Relaxed structures: Pb4S3Se

In Pb4S3Se, every Pb atom was replaced by Ge, Cd or Sn. Each began in the structure of Pb4S3Se, and the atoms and the lattice relaxed within its symmetry.

Pb4S3Se (Pmm2), unstable to distortion according to a learned potential, relaxed in rev-vdW-DF2 (VASP):
{"group": "Pmm2", "cell": {"a": 4.175, "b": 4.339, "c": 11.815}, "sites": [["Pb", "1a", 0, 0, 0.8705], ["Pb", "1b", 0, 0.5, 0.1238], ["Pb", "1c", 0.5, 0, 0.3692], ["Pb", "1d", 0.5, 0.5, 0.6309], ["S", "1a", 0, 0, 0.642], ["S", "1c", 0.5, 0, 0.1385], ["S", "1d", 0.5, 0.5, 0.8608], ["Se", "1b", 0, 0.5, 0.3643]]}

Ge4S3Se (Pmm2), unstable to distortion according to a learned potential, relaxed in rev-vdW-DF2 (VASP):
{"group": "Pmm2", "cell": {"a": 3.91, "b": 3.918, "c": 10.926}, "sites": [["Ge", "1a", 0, 0, 0.865], ["Ge", "1b", 0, 0.5, 0.1301], ["Ge", "1c", 0.5, 0, 0.3599], ["Ge", "1d", 0.5, 0.5, 0.6382], ["S", "1a", 0, 0, 0.6475], ["S", "1c", 0.5, 0, 0.1411], ["S", "1d", 0.5, 0.5, 0.8561], ["Se", "1b", 0, 0.5, 0.362]]}

Cd4S3Se (Pmm2), unstable to distortion according to a learned potential, relaxed in r2SCAN+rVV10 (VASP):
{"group": "Pmm2", "cell": {"a": 3.764, "b": 3.835, "c": 12.476}, "sites": [["Cd", "1a", 0, 0, 0.8498], ["Cd", "1b", 0, 0.5, 0.1476], ["Cd", "1c", 0.5, 0, 0.3378], ["Cd", "1d", 0.5, 0.5, 0.6561], ["S", "1a", 0, 0, 0.6375], ["S", "1c", 0.5, 0, 0.1262], ["S", "1d", 0.5, 0.5, 0.8704], ["Se", "1b", 0, 0.5, 0.3746]]}

Cd4S3Se (Pmm2), unstable to distortion according to a learned potential, relaxed in rev-vdW-DF2 (VASP):
{"group": "Pmm2", "cell": {"a": 3.79, "b": 3.855, "c": 12.485}, "sites": [["Cd", "1a", 0, 0, 0.8491], ["Cd", "1b", 0, 0.5, 0.1487], ["Cd", "1c", 0.5, 0, 0.3368], ["Cd", "1d", 0.5, 0.5, 0.6565], ["S", "1a", 0, 0, 0.6367], ["S", "1c", 0.5, 0, 0.1255], ["S", "1d", 0.5, 0.5, 0.8705], ["Se", "1b", 0, 0.5, 0.3762]]}

Sn4S3Se (Pmm2), unstable to distortion according to a learned potential, relaxed in r2SCAN+rVV10 (VASP):
{"group": "Pmm2", "cell": {"a": 4.113, "b": 4.119, "c": 11.601}, "sites": [["S", "1a", 0, 0, 0.3474], ["S", "1b", 0, 0.5, 0.8498], ["S", "1d", 0.5, 0.5, 0.1507], ["Se", "1c", 0.5, 0, 0.6469], ["Sn", "1a", 0, 0, 0.1268], ["Sn", "1b", 0, 0.5, 0.6263], ["Sn", "1c", 0.5, 0, 0.8797], ["Sn", "1d", 0.5, 0.5, 0.3723]]}

Sn4S3Se (Pmm2), unstable to distortion according to a learned potential, relaxed in rev-vdW-DF2 (VASP):
{"group": "Pmm2", "cell": {"a": 4.137, "b": 4.15, "c": 11.561}, "sites": [["S", "1a", 0, 0, 0.6492], ["S", "1c", 0.5, 0, 0.1469], ["S", "1d", 0.5, 0.5, 0.8526], ["Se", "1b", 0, 0.5, 0.3569], ["Sn", "1a", 0, 0, 0.873], ["Sn", "1b", 0, 0.5, 0.1202], ["Sn", "1c", 0.5, 0, 0.3735], ["Sn", "1d", 0.5, 0.5, 0.6276]]}

Sn4S3Se (Pmm2), held on the lattice of Pb4S3Se, relaxed in r2SCAN+rVV10 (VASP):
{"group": "Pmm2", "cell": {"a": 4.174, "b": 4.311, "c": 11.829}, "sites": [["S", "1a", 0, 0, 0.6529], ["S", "1c", 0.5, 0, 0.1496], ["S", "1d", 0.5, 0.5, 0.8491], ["Se", "1b", 0, 0.5, 0.3536], ["Sn", "1a", 0, 0, 0.8678], ["Sn", "1b", 0, 0.5, 0.1265], ["Sn", "1c", 0.5, 0, 0.3669], ["Sn", "1d", 0.5, 0.5, 0.6336]]}

Sn4S3Se (Pmm2), held on the lattice of Pb4S3Se, relaxed in rev-vdW-DF2 (VASP):
{"group": "Pmm2", "cell": {"a": 4.175, "b": 4.339, "c": 11.816}, "sites": [["S", "1a", 0, 0, 0.6502], ["S", "1c", 0.5, 0, 0.1464], ["S", "1d", 0.5, 0.5, 0.8522], ["Se", "1b", 0, 0.5, 0.3569], ["Sn", "1a", 0, 0, 0.8682], ["Sn", "1b", 0, 0.5, 0.126], ["Sn", "1c", 0.5, 0, 0.3667], ["Sn", "1d", 0.5, 0.5, 0.6334]]}
